Relaxed structures: VNi2

The amount of Nb in strained VNi2 was varied, by putting it in place of one V atom in cells of 27 and 15 atoms. In each cell the atoms and the lattice normal to the strained plane relaxed.

VNi2 (Immm), under -0.5% of biaxial strain in the (100) plane, relaxed in PBEsol (VASP):
{"group": "Immm", "cell": {"a": 2.507, "b": 3.503, "c": 7.466}, "sites": [["Ni", "4i", 0, 0, 0.3321], ["V", "2a", 0, 0, 0]]}

VNi2 (Immm), under -0.5% of biaxial strain in the (100) plane, relaxed in r2SCAN (GPAW):
{"group": "Immm", "cell": {"a": 2.536, "b": 3.503, "c": 7.466}, "sites": [["Ni", "4i", 0, 0, 0.3317], ["V", "2a", 0, 0, 0]]}

Nb substituting for V in VNi2 (Immm), under -0.5% of biaxial strain in the (100) plane, 11.1% Nb, relaxed in PBEsol (VASP):
{"group": "Immm", "cell": {"a": 7.466, "b": 7.614, "c": 10.51}, "sites": [["Nb", "2a", 0, 0, 0], ["Ni", "4e", 0.1638, 0.5, 0.5], ["Ni", "8m", 0.1684, 0.5, 0.1689], ["Ni", "8n", 0.1683, 0.1656, 0.5], ["Ni", "16o", 0.1696, 0.1698, 0.1682], ["V", "4g", 0, 0.3439, 0], ["V", "4i", 0, 0, 0.3325], ["V", "8l", 0, 0.3322, 0.3339]]}

Nb substituting for V in VNi2 (Immm), under -0.5% of biaxial strain in the (100) plane, 20% Nb, relaxed in PBEsol (VASP):
{"group": "C2/m", "cell": {"a": 8.45, "b": 7.466, "c": 6.213, "beta": 121.18}, "sites": [["Nb", "2a", 0, 0, 0], ["Ni", "4g", 0, 0.3357, 0], ["Ni", "8j", 0.1022, 0.1699, 0.4058], ["Ni", "8j", 0.1945, 0.3301, 0.8003], ["V", "4i", 0.1007, 0.5, 0.4041], ["V", "4i", 0.2043, 0, 0.7938]]}

Nb substituting for V in VNi2 (Immm), under -0.5% of biaxial strain in the (100) plane, 20% Nb, relaxed in r2SCAN (GPAW):
{"group": "C2/m", "cell": {"a": 8.546, "b": 7.466, "c": 6.27, "beta": 121.83}, "sites": [["Nb", "2a", 0, 0, 0], ["Ni", "4g", 0, 0.3353, 0], ["Ni", "8j", 0.1022, 0.1701, 0.4058], ["Ni", "8j", 0.1945, 0.33, 0.8007], ["V", "4i", 0.1007, 0.5, 0.4041], ["V", "4i", 0.2043, 0, 0.7938]]}
